Relaxed structures from a DFT study of Si on Se's site in ZnSe (F-43m)

They can include metastable forms and reference structures, such as a clean host or a free molecule. Learned potentials proposed many of the starting structures, and made any amorphous part.

A periodic cell (Se26SiZn27, charge +3, net moment 1 μB), relaxed in DD-RSH-CAM:
54
Lattice="-8.4998 0 8.4998 0 8.4998 8.4998 -8.4998 8.4998 0" pbc="T T T"
Zn -2.829 0.009 2.831
Zn -3.066 5.813 3.05
Zn -5.494 8.192 3.114
Zn -8.68 11.562 3.402
Se -4.222 4.101 4.258
Se -7.116 6.958 4.355
Se -9.911 9.814 4.372
Zn -2.954 8.38 5.519
Zn -5.676 0.021 5.663
Zn -5.551 5.582 5.652
Zn -8.452 8.454 5.8
Zn -11.297 11.286 5.789
Zn -5.638 11.293 5.776
Zn -8.467 14.188 5.761
Se -7.195 4.067 7.096
Se -9.947 7.047 7.133
Se -4.258 7.021 7.091
Se -7.063 9.895 7.147
Se -9.888 12.749 7.121
Se -12.767 9.884 7.16
Zn -2.925 11.202 8.402
Zn -8.446 5.759 8.482
Zn -5.645 8.473 8.516
Zn -8.495 11.321 8.528
Zn -5.732 14.116 8.496
Zn -11.197 14.274 8.51
Zn -11.292 8.511 8.552
Zn -13.81 11.495 8.571
Si -7.798 2.504 8.869
Se -9.54 3.823 9.745
Se -12.782 7.046 9.887
Se -7.06 7.062 9.933
Se -9.911 9.912 9.942
Se -4.244 9.889 9.929
Se -7.095 12.737 9.933
Se -9.802 15.731 9.911
Se -12.615 12.907 10.004
Zn -8.5 8.483 11.303
Zn -11.308 11.326 11.33
Zn -5.711 11.287 11.292
Zn -8.51 14.173 11.282
Zn -5.637 5.742 11.378
Se -9.871 7.001 12.72
Se -12.824 9.947 12.69
Se -7.09 9.874 12.726
Se -9.958 12.811 12.709
Se -12.724 15.632 12.785
Se -15.458 12.808 12.873
Zn -8.633 11.255 13.96
Zn -11.355 14.175 14.173
Se -10.087 9.869 15.358
Se -12.731 12.767 15.62
Se -15.561 15.639 15.624
Zn -8.601 8.577 16.787

A periodic cell (Se26SiZn27, charge +2), relaxed in DD-RSH-CAM:
54
Lattice="-8.4998 0 8.4998 0 8.4998 8.4998 -8.4998 8.4998 0" pbc="T T T"
Zn -8.476 5.725 2.783
Zn -2.77 5.486 2.874
Zn -0.189 3.02 3.061
Se -7.065 7.177 4.159
Se -4.322 4.173 4.291
Se -9.922 9.844 4.271
Zn -2.644 3.008 5.502
Zn -5.71 5.767 5.586
Zn -2.865 8.391 5.592
Zn -8.444 8.471 5.705
Zn -5.621 11.253 5.675
Zn -8.512 14.063 5.714
Se -7.206 4.36 6.972
Se -4.263 7.048 7.075
Se -9.964 7.122 7.072
Se -7.068 9.899 7.09
Se -9.943 12.687 7.185
Se -13.223 9.708 7.585
Zn -5.399 3.498 8.195
Zn -2.871 11.275 8.448
Zn -8.541 5.746 8.508
Zn -2.775 5.783 8.535
Zn -5.664 8.48 8.492
Zn -8.475 11.256 8.545
Zn -5.629 14.031 8.52
Zn -11.311 8.382 8.66
Si -14.942 9.256 9.162
Se -9.867 4.141 9.836
Se -7.093 7.087 9.919
Se -4.265 9.903 9.899
Se -7.101 12.706 9.94
Se -9.84 15.709 9.88
Se -12.673 6.858 9.976
Se -9.924 9.876 9.954
Se -12.676 12.86 10.012
Zn -14.023 8.51 11.269
Zn -2.876 8.491 11.284
Zn -5.704 11.264 11.319
Zn -5.687 5.754 11.374
Zn -8.527 8.447 11.362
Zn -11.287 11.32 11.359
Se -12.708 9.889 12.723
Se -9.909 12.83 12.695
Se -9.894 6.955 12.761
Se -7.119 9.88 12.76
Se -15.516 12.704 12.766
Se -12.75 15.634 12.794
Zn -8.555 11.339 14.072
Zn -5.807 8.417 14.157
Zn -11.339 14.166 14.159
Se -10.025 9.936 15.414
Se -12.734 12.715 15.543
Se -15.593 15.463 15.648
Zn -8.604 8.663 16.807

A periodic cell (Se26SiZn27, charge +1, net moment 1 μB), relaxed in DD-RSH-CAM:
54
Lattice="-8.4998 0 8.4998 0 8.4998 8.4998 -8.4998 8.4998 0" pbc="T T T"
Zn -5.689 5.694 0.017
Zn -8.487 5.724 2.809
Zn -2.852 5.667 2.828
Zn -0.305 3.145 3.126
Se -4.249 4.23 4.247
Se -7.064 7.109 4.247
Se -9.931 9.868 4.259
Zn -5.661 5.679 5.64
Zn -2.867 2.826 5.691
Zn -11.338 5.688 5.656
Zn -2.835 8.441 5.659
Zn -8.461 8.491 5.696
Zn -5.641 11.321 5.714
Zn -8.505 14.17 5.682
Se -7.137 4.29 7.038
Se -9.939 7.109 7.08
Se -4.258 7.063 7.086
Se -12.807 9.892 7.13
Se -7.084 9.926 7.097
Se -9.924 12.731 7.078
Zn -5.62 3.03 8.402
Zn -8.497 5.725 8.483
Zn -2.817 5.679 8.492
Zn -11.324 8.504 8.537
Zn -5.666 8.502 8.49
Zn -8.501 11.345 8.513
Zn -2.895 11.328 8.462
Si -15.334 9.629 9.681
Se -9.934 4.252 9.848
Se -12.759 7.095 9.936
Se -7.093 7.103 9.914
Se -9.922 9.931 9.924
Se -4.271 9.928 9.907
Se -12.74 12.774 9.942
Se -7.092 12.766 9.917
Se -9.911 15.624 9.884
Zn -5.666 5.719 11.315
Zn -8.513 8.516 11.333
Zn -2.87 8.495 11.285
Zn -5.689 11.346 11.323
Zn -11.316 11.35 11.345
Zn -14.088 8.574 11.442
Se -9.907 7.055 12.734
Se -7.101 9.93 12.743
Se -9.913 12.81 12.716
Se -12.685 9.948 12.814
Se -15.529 12.749 12.761
Se -12.759 15.606 12.752
Zn -5.708 8.505 14.142
Zn -8.534 11.358 14.115
Se -9.991 9.962 15.5
Se -12.77 12.805 15.589
Se -15.604 15.603 15.588
Zn -8.61 8.598 16.893

A periodic cell (Se26SiZn27, net moment 2 μB), relaxed in DD-RSH-CAM:
54
Lattice="-8.4998 0 8.4998 0 8.4998 8.4998 -8.4998 8.4998 0" pbc="T T T"
Zn -8.485 5.7 2.824
Zn -2.838 5.666 2.831
Zn -0.043 2.854 2.862
Se -4.246 4.235 4.249
Se -7.057 7.082 4.253
Se -9.916 9.878 4.255
Zn -2.829 2.841 5.668
Zn -11.332 5.667 5.664
Zn -5.66 5.665 5.66
Zn -2.827 8.448 5.668
Zn -8.476 8.478 5.674
Zn -8.492 14.166 5.674
Se -7.101 4.249 7.065
Se -9.916 7.076 7.085
Se -4.252 7.057 7.097
Se -12.743 9.879 7.078
Se -7.078 9.913 7.087
Se -9.908 12.738 7.088
Zn -8.54 0.133 8.437
Zn -5.654 2.852 8.439
Zn -14.17 5.701 8.513
Zn -8.498 5.673 8.499
Zn -11.328 8.48 8.523
Zn -5.662 8.501 8.498
Zn -8.489 11.333 8.508
Zn -11.321 14.165 8.507
Se -9.921 4.243 9.901
Se -12.753 7.09 9.947
Se -7.08 7.079 9.916
Si -15.556 9.831 9.938
Se -9.911 9.913 9.918
Se -4.25 9.914 9.915
Se -12.754 12.726 9.919
Se -7.079 12.756 9.916
Se -9.891 15.604 9.887
Zn -5.667 5.665 11.327
Zn -8.499 8.502 11.333
Zn -2.836 8.482 11.31
Zn -11.319 11.335 11.345
Zn -5.67 11.336 11.325
Zn -14.119 8.601 11.398
Se -9.9 7.057 12.741
Se -7.081 9.914 12.745
Se -9.907 12.775 12.731
Se -12.749 15.573 12.743
Se -12.676 9.937 12.821
Se -15.569 12.733 12.75
Zn -8.514 11.343 14.138
Zn -5.682 8.481 14.155
Zn -14.148 11.335 14.182
Se -9.981 9.949 15.512
Se -12.761 12.776 15.593
Se -15.601 15.597 15.595
Zn -11.352 11.342 16.984

A periodic cell (Se26SiZn27, charge -2), relaxed in DD-RSH-CAM:
54
Lattice="-8.4998 0 8.4998 0 8.4998 8.4998 -8.4998 8.4998 0" pbc="T T T"
Zn -5.662 2.846 2.836
Zn -8.511 5.696 2.847
Zn -11.306 8.493 2.841
Se -4.248 4.262 4.251
Se -7.074 7.072 4.258
Se -9.938 9.921 4.275
Zn -8.506 8.492 5.639
Zn -8.496 2.836 5.711
Zn -2.83 2.839 5.663
Zn -5.688 5.683 5.662
Zn -14.154 8.492 5.691
Se -7.051 4.263 7.066
Se -9.902 7.066 7.093
Se -4.241 7.086 7.072
Se -12.718 9.923 7.055
Se -7.086 9.913 7.079
Se -9.915 12.761 7.081
Zn -11.288 2.835 8.499
Zn -8.491 5.622 8.503
Zn -14.15 5.697 8.485
Zn -2.829 5.685 8.514
Zn -11.356 8.491 8.489
Zn -5.658 8.501 8.491
Zn -8.501 11.345 8.494
Zn -16.894 8.59 8.606
Zn -14.23 11.248 8.572
Se -9.932 4.265 9.941
Se -12.734 7.071 9.923
Se -7.079 7.082 9.916
Se -9.917 9.913 9.91
Se -4.245 9.913 9.922
Si -15.585 9.958 9.912
Se -12.723 12.769 9.893
Se -7.08 12.757 9.915
Se -9.927 15.568 9.912
Zn -14.273 8.594 11.221
Zn -11.334 5.683 11.312
Zn -8.503 8.502 11.338
Zn -16.926 11.25 11.262
Zn -11.371 11.337 11.334
Zn -14.167 14.126 11.328
Se -12.746 9.893 12.749
Se -12.754 15.567 12.742
Se -9.923 7.088 12.756
Se -7.074 9.913 12.754
Se -9.912 12.728 12.753
Se -15.603 12.768 12.769
Zn -14.162 11.336 14.123
Zn -11.332 8.549 14.165
Zn -16.98 14.184 14.167
Zn -11.33 14.16 14.167
Se -9.914 9.891 15.582
Se -12.745 12.728 15.583
Se -15.587 15.569 15.57

A periodic cell (Se26SiZn27, charge -1, net moment 1 μB), relaxed in DD-RSH-CAM:
54
Lattice="-8.4998 0 8.4998 0 8.4998 8.4998 -8.4998 8.4998 0" pbc="T T T"
Zn -5.664 2.836 2.832
Zn -8.508 5.676 2.839
Zn -2.829 5.659 2.831
Zn -11.289 8.51 2.824
Zn -5.719 8.516 2.798
Se -9.853 9.962 4.191
Se -4.237 4.229 4.258
Se -7.079 7.042 4.276
Zn -8.494 8.509 5.631
Zn -11.329 5.669 5.667
Zn -5.663 5.658 5.667
Zn -14.168 8.509 5.701
Zn -11.331 11.295 5.665
Zn -8.501 14.158 5.664
Se -7.109 4.277 7.064
Se -9.928 7.118 7.072
Se -4.243 7.066 7.081
Se -7.081 9.912 7.081
Se -12.804 9.96 7.141
Se -9.924 12.729 7.075
Zn -14.153 5.675 8.493
Zn -8.516 5.693 8.484
Zn -16.936 8.517 8.534
Zn -11.369 8.508 8.507
Zn -5.656 8.5 8.492
Zn -8.498 11.335 8.499
Zn -11.332 14.158 8.501
Zn -5.798 2.913 8.619
Se -9.923 4.271 9.896
Se -12.729 7.051 9.926
Se -7.079 7.088 9.918
Si -15.581 9.814 9.919
Se -9.917 9.912 9.916
Se -4.242 9.913 9.917
Se -7.08 12.745 9.915
Se -12.734 12.77 9.943
Se -9.929 15.551 9.905
Zn -8.355 2.916 11.214
Zn -8.505 8.5 11.34
Zn -11.352 11.319 11.353
Zn -14.141 14.197 11.351
Se -9.917 7.068 12.752
Se -12.735 9.881 12.762
Se -7.078 9.912 12.754
Se -9.917 12.736 12.755
Se -15.545 12.78 12.773
Se -12.726 15.62 12.764
Zn -14.141 11.319 14.149
Zn -11.33 8.507 14.167
Zn -8.517 11.318 14.187
Se -9.921 9.879 15.573
Se -12.737 12.735 15.583
Se -15.58 15.541 15.556
Zn -11.303 11.318 16.983

A periodic cell (Se26SiZn27), relaxed in DD-RSH-CAM:
54
Lattice="-8.4998 0 8.4998 0 8.4998 8.4998 -8.4998 8.4998 0" pbc="T T T"
Zn -5.659 5.658 0
Zn -2.77 0.022 2.788
Zn -2.824 5.633 2.841
Zn -5.673 8.46 2.869
Se -9.757 9.978 4.097
Se -4.235 4.193 4.255
Se -7.07 7.014 4.28
Zn -8.464 8.519 5.617
Zn -5.698 0.025 5.718
Zn -5.641 5.632 5.671
Zn -11.328 5.683 5.666
Zn -2.829 8.473 5.664
Zn -11.336 11.271 5.666
Zn -8.519 14.128 5.653
Se -9.97 7.197 7.045
Se -7.166 4.305 7.061
Se -4.245 7.05 7.083
Se -7.069 9.91 7.075
Se -9.924 12.69 7.071
Se -12.911 9.985 7.241
Zn -8.55 5.78 8.449
Zn -11.398 8.528 8.541
Zn -5.654 8.495 8.49
Zn -8.489 11.315 8.508
Zn -11.337 14.131 8.482
Zn -8.49 16.957 8.467
Zn -5.875 3.08 8.677
Se -9.912 4.286 9.842
Se -12.736 7.03 9.943
Se -7.078 7.09 9.916
Si -15.567 9.668 9.902
Se -9.924 9.912 9.928
Se -4.236 9.912 9.903
Se -7.082 12.738 9.915
Se -9.928 15.528 9.887
Se -12.744 12.793 9.987
Zn -8.313 3.077 11.184
Zn -8.505 8.497 11.339
Zn -5.674 11.316 11.32
Zn -8.505 14.158 11.33
Zn -5.605 5.782 11.381
Zn -11.349 11.307 11.363
Se -9.913 7.049 12.744
Se -12.731 9.868 12.77
Se -7.092 9.914 12.757
Se -9.93 12.745 12.75
Se -15.484 12.797 12.77
Se -12.691 15.697 12.795
Zn -14.118 11.306 14.169
Zn -8.537 11.311 14.167
Se -15.591 15.511 15.547
Se -9.925 9.867 15.561
Se -12.728 12.747 15.583
Zn -11.312 11.303 16.964

A periodic cell (Se26SiZn27, charge +2, net moment 2 μB), relaxed in DD-RSH-CAM:
54
Lattice="-8.4998 0 8.4998 0 8.4998 8.4998 -8.4998 8.4998 0" pbc="T T T"
Zn -2.815 5.553 2.861
Zn -0.231 3.045 3.05
Se -7.096 7.15 4.166
Se -4.327 4.2 4.264
Se -9.955 9.874 4.281
Zn -2.756 2.971 5.574
Zn -5.67 5.774 5.605
Zn -8.539 14.046 5.633
Zn -8.464 8.497 5.692
Zn -5.639 11.257 5.67
Se -7.19 4.402 6.971
Se -9.966 7.124 7.054
Se -4.239 7.092 7.069
Se -7.076 9.898 7.09
Se -9.941 12.695 7.147
Se -13.123 9.775 7.451
Zn -5.638 3.449 8.464
Zn -8.549 5.762 8.497
Zn -2.776 5.771 8.495
Zn -5.668 8.483 8.494
Zn -8.497 11.264 8.528
Zn -2.845 11.258 8.461
Zn -5.663 14.019 8.483
Zn -11.317 8.42 8.596
Si -14.812 9.576 9.139
Se -9.906 4.194 9.841
Se -12.716 6.901 9.903
Se -7.093 7.088 9.917
Se -9.933 9.878 9.941
Se -4.263 9.9 9.901
Se -7.103 12.692 9.927
Se -9.837 15.65 9.924
Se -12.643 12.9 10.017
Zn -14.008 8.39 11.332
Zn -2.868 8.497 11.289
Zn -11.303 11.318 11.348
Zn -5.706 11.264 11.319
Zn -8.486 14.148 11.312
Zn -5.676 5.761 11.372
Zn -8.527 8.457 11.35
Se -9.923 6.996 12.747
Se -12.724 9.886 12.719
Se -15.517 12.688 12.727
Se -9.908 12.762 12.736
Se -7.116 9.878 12.758
Se -12.73 15.621 12.789
Zn -5.772 8.419 14.141
Zn -11.309 8.469 14.138
Zn -8.52 11.318 14.13
Zn -11.336 14.147 14.159
Se -12.721 12.685 15.545
Se -15.581 15.396 15.533
Se -9.888 9.886 15.554
Zn -8.501 8.387 16.834

A periodic cell (Se26SiZn27, charge +1, net moment 3 μB), relaxed in DD-RSH-CAM:
54
Lattice="-8.4998 0 8.4998 0 8.4998 8.4998 -8.4998 8.4998 0" pbc="T T T"
Zn -0.098 2.939 2.917
Zn -5.586 8.43 2.916
Se -4.265 4.268 4.241
Se -7.118 7.095 4.248
Se -9.934 9.904 4.258
Zn -2.841 2.887 5.66
Zn -11.341 5.683 5.663
Zn -5.659 5.696 5.659
Zn -8.506 8.52 5.694
Zn -5.676 11.349 5.686
Se -7.111 4.272 7.068
Se -9.926 7.089 7.077
Se -4.258 7.105 7.078
Se -12.745 9.906 7.068
Se -7.089 9.93 7.088
Se -9.918 12.767 7.086
Zn -5.585 2.939 8.407
Zn -0.099 8.429 8.406
Zn -8.504 5.706 8.497
Zn -2.84 5.696 8.476
Zn -11.31 8.52 8.495
Zn -5.678 8.521 8.5
Zn -8.505 11.348 8.499
Zn -2.865 11.349 8.497
Zn -5.677 14.156 8.496
Se -9.935 4.274 9.89
Se -12.754 7.094 9.884
Se -7.09 7.101 9.913
Se -9.916 9.929 9.913
Se -4.265 9.93 9.912
Si -15.596 9.959 9.91
Se -12.745 12.771 9.935
Se -7.089 12.755 9.912
Se -9.927 15.592 9.942
Zn -11.345 5.696 11.346
Zn -5.676 5.707 11.327
Zn -8.502 8.521 11.324
Zn -2.872 8.521 11.329
Zn -11.316 11.348 11.327
Zn -5.678 11.348 11.325
Zn -8.504 14.155 11.328
Se -9.925 7.107 12.745
Se -7.09 9.93 12.739
Se -12.754 9.954 12.748
Se -9.926 12.765 12.75
Se -15.569 12.771 12.757
Se -12.753 15.589 12.75
Zn -5.675 8.52 14.132
Zn -8.505 11.35 14.139
Zn -8.528 5.694 14.162
Zn -11.343 8.516 14.16
Se -9.928 9.954 15.574
Se -12.755 12.765 15.577
Se -15.565 15.592 15.575

A periodic cell (Se26SiZn27, charge +1, net moment 3 μB), relaxed in HSE06:
54
Lattice="-8.4998 0 8.4998 0 8.4998 8.4998 -8.4998 8.4998 0" pbc="T T T"
Zn -0.09 2.933 2.909
Zn -5.588 8.435 2.914
Se -4.26 4.264 4.24
Se -7.105 7.096 4.246
Se -9.93 9.922 4.253
Zn -2.843 2.88 5.663
Zn -11.34 5.686 5.661
Zn -5.659 5.695 5.658
Zn -8.505 8.525 5.682
Zn -5.682 11.348 5.677
Se -7.097 4.271 7.072
Se -9.921 7.094 7.08
Se -4.26 7.103 7.082
Se -12.751 9.918 7.074
Se -7.091 9.929 7.083
Se -9.919 12.763 7.083
Zn -5.592 2.934 8.413
Zn -0.094 8.435 8.41
Zn -8.503 5.699 8.501
Zn -2.839 5.694 8.478
Zn -11.319 8.525 8.498
Zn -5.68 8.523 8.502
Zn -8.504 11.349 8.498
Zn -2.857 11.348 8.501
Zn -5.68 14.163 8.498
Se -9.933 4.27 9.905
Se -12.759 7.097 9.894
Se -7.09 7.096 9.913
Se -9.919 9.93 9.912
Se -4.259 9.929 9.914
Si -15.593 9.953 9.909
Se -12.749 12.769 9.922
Se -7.091 12.759 9.914
Se -9.925 15.595 9.928
Zn -11.346 5.697 11.342
Zn -5.68 5.699 11.325
Zn -8.502 8.522 11.323
Zn -2.862 8.524 11.328
Zn -11.325 11.347 11.323
Zn -5.677 11.348 11.325
Zn -8.504 14.165 11.325
Se -9.921 7.102 12.743
Se -12.755 9.945 12.748
Se -7.09 9.93 12.742
Se -9.923 12.759 12.747
Se -12.758 15.594 12.746
Se -15.584 12.769 12.754
Zn -5.678 8.525 14.141
Zn -8.501 11.347 14.148
Zn -8.524 5.695 14.164
Zn -11.342 8.514 14.16
Se -9.929 9.943 15.576
Se -12.756 12.761 15.577
Se -15.575 15.596 15.579

A periodic cell (Se26SiZn27, net moment 2 μB), relaxed in HSE06:
54
Lattice="-8.4998 0 8.4998 0 8.4998 8.4998 -8.4998 8.4998 0" pbc="T T T"
Zn -8.496 5.711 2.812
Zn -2.843 5.656 2.815
Zn -8.509 11.356 2.889
Se -4.254 4.228 4.24
Se -7.065 7.089 4.245
Se -9.911 9.879 4.25
Zn -5.68 5.657 5.649
Zn -2.839 2.827 5.655
Zn -11.321 5.674 5.675
Zn -0.007 5.666 5.668
Zn -2.841 8.447 5.657
Zn -8.477 8.48 5.679
Se -7.099 4.234 7.071
Se -9.899 7.074 7.1
Se -4.263 7.055 7.079
Se -12.745 9.877 7.079
Se -7.077 9.914 7.091
Se -9.925 12.731 7.075
Zn -8.511 0.136 8.444
Zn -5.634 2.853 8.447
Zn -14.173 5.711 8.51
Zn -8.493 5.654 8.517
Zn -2.828 5.67 8.494
Zn -11.331 8.476 8.526
Zn -5.66 8.501 8.497
Zn -8.5 11.337 8.501
Se -9.909 4.221 9.919
Se -12.755 7.093 9.949
Se -7.075 7.077 9.918
Si -15.575 9.836 9.917
Se -9.917 9.915 9.919
Se -4.245 9.91 9.913
Se -12.748 12.731 9.916
Se -7.09 12.76 9.909
Se -9.901 15.608 9.871
Zn -5.66 5.671 11.332
Zn -8.506 8.499 11.329
Zn -2.83 8.48 11.307
Zn -11.316 11.341 11.348
Zn -5.678 11.334 11.314
Zn -14.16 8.627 11.365
Se -9.917 7.057 12.734
Se -7.087 9.91 12.738
Se -9.906 12.777 12.735
Se -12.743 15.572 12.749
Se -12.697 9.93 12.8
Se -15.557 12.742 12.768
Zn -8.514 11.336 14.139
Zn -5.686 8.482 14.153
Zn -14.138 11.34 14.199
Se -9.973 9.935 15.518
Se -12.75 12.776 15.6
Se -15.602 15.588 15.574
Zn -11.336 11.339 16.992

A periodic cell (Se26SiZn27, charge +3, atomic moments summing to 0.5 μB), relaxed in r2SCAN:
54
Lattice="-8.4998 0 8.4998 0 8.4998 8.4998 -8.4998 8.4998 0" pbc="T T T"
Zn -2.827 0.014 2.832
Zn -3.087 5.827 3.088
Zn -5.443 8.153 3.156
Zn -8.682 11.565 3.392
Se -4.234 4.101 4.267
Se -7.125 6.968 4.351
Se -9.908 9.829 4.37
Zn -2.962 8.378 5.526
Zn -5.537 5.618 5.631
Zn -5.678 0.027 5.664
Zn -8.456 8.463 5.803
Zn -11.289 11.302 5.788
Zn -5.645 11.293 5.766
Zn -8.477 14.194 5.751
Se -7.191 4.085 7.079
Se -9.94 7.044 7.134
Se -4.256 7.021 7.097
Se -7.061 9.894 7.144
Se -9.878 12.751 7.124
Se -12.757 9.893 7.155
Zn -2.931 11.196 8.396
Zn -8.441 5.759 8.486
Zn -11.287 8.516 8.547
Zn -5.649 8.476 8.512
Zn -8.496 11.318 8.527
Zn -5.734 14.12 8.495
Zn -11.204 14.262 8.505
Zn -13.829 11.483 8.565
Si -7.759 2.475 8.888
Se -9.548 3.821 9.746
Se -12.767 7.038 9.89
Se -7.057 7.063 9.933
Se -9.908 9.908 9.945
Se -4.245 9.882 9.926
Se -7.096 12.728 9.927
Se -9.812 15.719 9.906
Se -12.631 12.89 9.994
Zn -8.499 8.485 11.302
Zn -11.304 11.33 11.325
Zn -5.71 11.288 11.286
Zn -8.509 14.166 11.28
Zn -5.635 5.745 11.378
Se -9.884 7.013 12.721
Se -12.811 9.944 12.695
Se -7.09 9.878 12.722
Se -9.952 12.801 12.713
Se -12.722 15.63 12.79
Se -15.471 12.808 12.867
Zn -8.635 11.247 13.968
Zn -11.352 14.173 14.174
Se -10.102 9.857 15.352
Se -12.739 12.761 15.613
Se -15.573 15.642 15.621
Zn -8.603 8.604 16.795

A periodic cell (Se26SiZn27, net moment 2 μB), relaxed in DD-RSH-CAM:
54
Lattice="-8.4998 0 8.4998 0 8.4998 8.4998 -8.4998 8.4998 0" pbc="T T T"
Zn -2.846 5.649 2.803
Zn -8.495 5.712 2.8
Zn -8.474 11.346 2.916
Se -4.259 4.232 4.236
Se -7.071 7.096 4.242
Se -9.905 9.88 4.254
Zn -2.847 2.828 5.647
Zn -5.697 5.656 5.646
Zn -2.855 8.435 5.646
Zn -11.319 5.674 5.677
Zn -0.014 5.657 5.658
Zn -8.483 8.479 5.686
Se -7.1 4.23 7.078
Se -4.276 7.05 7.079
Se -9.9 7.072 7.111
Se -12.745 9.878 7.076
Se -7.077 9.918 7.088
Se -9.93 12.728 7.069
Zn -11.318 2.834 8.502
Zn -5.619 2.862 8.453
Zn -14.182 5.711 8.513
Zn -8.491 5.655 8.522
Zn -2.84 5.662 8.49
Zn -11.337 8.48 8.526
Zn -5.662 8.506 8.496
Zn -8.507 11.338 8.496
Se -9.883 4.209 9.932
Se -7.074 7.084 9.922
Si -15.596 9.821 9.882
Se -9.92 9.917 9.918
Se -4.24 9.911 9.912
Se -12.748 12.737 9.928
Se -7.089 12.752 9.906
Se -9.909 15.598 9.86
Se -12.765 7.101 9.952
Zn -5.654 5.691 11.337
Zn -8.51 8.502 11.331
Zn -2.818 8.485 11.299
Zn -5.678 11.331 11.314
Zn -14.155 8.636 11.386
Zn -11.311 11.348 11.35
Se -9.919 7.048 12.724
Se -7.084 9.908 12.741
Se -9.894 12.786 12.736
Se -12.7 9.947 12.805
Se -15.534 12.75 12.775
Se -12.727 15.583 12.752
Zn -8.514 11.332 14.142
Zn -5.688 8.478 14.153
Zn -14.128 11.355 14.22
Se -9.989 9.928 15.499
Se -12.733 12.787 15.625
Se -15.607 15.575 15.562
Zn -8.534 8.612 16.912

A periodic cell (Se26SiZn27, charge +3, atomic moments summing to 0.5 μB), relaxed in r2SCAN:
54
Lattice="-8.4998 0 8.4998 0 8.4998 8.4998 -8.4998 8.4998 0" pbc="T T T"
Zn -3.006 5.931 3.095
Zn -5.314 8.272 3.174
Zn -8.735 11.536 3.4
Se -4.184 4.212 4.217
Se -7.116 7.135 4.199
Se -9.982 9.811 4.368
Zn -8.417 2.978 5.45
Zn -5.539 5.792 5.532
Zn -11.334 5.697 5.67
Zn -2.753 8.39 5.659
Zn -8.464 8.487 5.772
Zn -11.357 11.315 5.757
Zn -5.624 11.291 5.808
Zn -8.461 14.121 5.79
Se -7.035 4.43 6.855
Se -9.933 7.07 7.12
Se -4.189 7.092 7.1
Se -12.805 9.896 7.122
Se -7.067 9.896 7.148
Se -9.919 12.71 7.127
Zn -5.77 2.93 8.288
Zn -8.367 5.759 8.407
Zn -5.644 8.489 8.517
Zn -11.287 8.565 8.507
Zn -8.487 11.331 8.534
Zn -2.928 11.272 8.471
Zn -11.425 14.044 8.504
Zn -5.688 14.116 8.543
Zn -8.639 16.675 8.559
Si -8.123 2.074 8.862
Se -9.482 3.826 9.728
Se -12.729 7.088 9.892
Se -7.053 7.077 9.93
Se -9.904 9.93 9.934
Se -4.231 9.89 9.931
Se -12.893 12.643 9.894
Se -7.082 12.738 9.946
Se -10.055 15.465 9.982
Zn -5.667 5.666 11.327
Zn -8.457 8.543 11.287
Zn -11.344 11.346 11.279
Zn -5.655 11.333 11.3
Zn -8.504 14.14 11.322
Zn -2.906 8.472 11.371
Se -7.051 9.917 12.717
Se -9.982 12.785 12.702
Se -9.768 7.056 12.777
Se -12.796 15.559 12.783
Se -12.628 9.957 12.87
Se -15.476 12.741 12.873
Zn -5.685 8.517 14.159
Se -9.742 10.047 15.57
Se -12.71 12.777 15.628
Se -15.555 15.589 15.647

A periodic cell (Se26SiZn27, charge +3, atomic moments summing to 0.5 μB), relaxed in r2SCAN:
54
Lattice="-8.4998 0 8.4998 0 8.4998 8.4998 -8.4998 8.4998 0" pbc="T T T"
Zn -5.527 5.444 0.083
Zn -5.587 8.313 2.746
Zn -2.725 5.545 2.955
Zn -0.226 3.167 3.178
Se -7.108 7.114 4.195
Se -4.292 4.213 4.307
Se -9.904 9.891 4.285
Zn -2.575 3.099 5.491
Zn -5.687 5.765 5.642
Zn -2.961 8.509 5.574
Zn -11.315 5.68 5.665
Zn -0.11 5.657 5.738
Zn -8.432 8.512 5.715
Zn -5.656 11.275 5.659
Se -7.193 4.367 7.005
Se -9.927 7.123 7.062
Se -4.284 7.123 7.079
Se -7.065 9.931 7.103
Se -9.927 12.758 7.229
Se -13.156 9.718 7.528
Zn -5.458 3.411 8.251
Zn -0.329 8.557 8.358
Zn -8.521 5.774 8.531
Zn -2.874 5.796 8.531
Zn -5.669 8.535 8.515
Zn -8.458 11.288 8.55
Zn -2.859 11.327 8.492
Zn -11.234 8.409 8.638
Si -14.927 8.866 8.89
Se -9.87 4.204 9.889
Se -7.101 7.14 9.93
Se -4.255 9.945 9.916
Se -9.904 15.64 9.947
Se -12.592 6.867 9.961
Se -9.92 9.925 9.957
Se -7.079 12.714 9.956
Se -12.734 12.868 10.012
Zn -2.883 8.551 11.313
Zn -11.338 11.332 11.338
Zn -5.672 11.298 11.345
Zn -8.491 14.164 11.317
Zn -5.704 5.808 11.369
Zn -8.511 8.517 11.356
Se -12.845 9.898 12.614
Se -9.944 12.789 12.707
Se -9.907 7.095 12.804
Se -7.11 9.928 12.772
Se -12.722 15.632 12.788
Se -15.534 12.85 12.869
Zn -5.734 8.477 14.074
Zn -8.537 11.376 14.093
Se -10.031 9.981 15.437
Se -12.714 12.7 15.517
Se -15.441 15.541 15.751
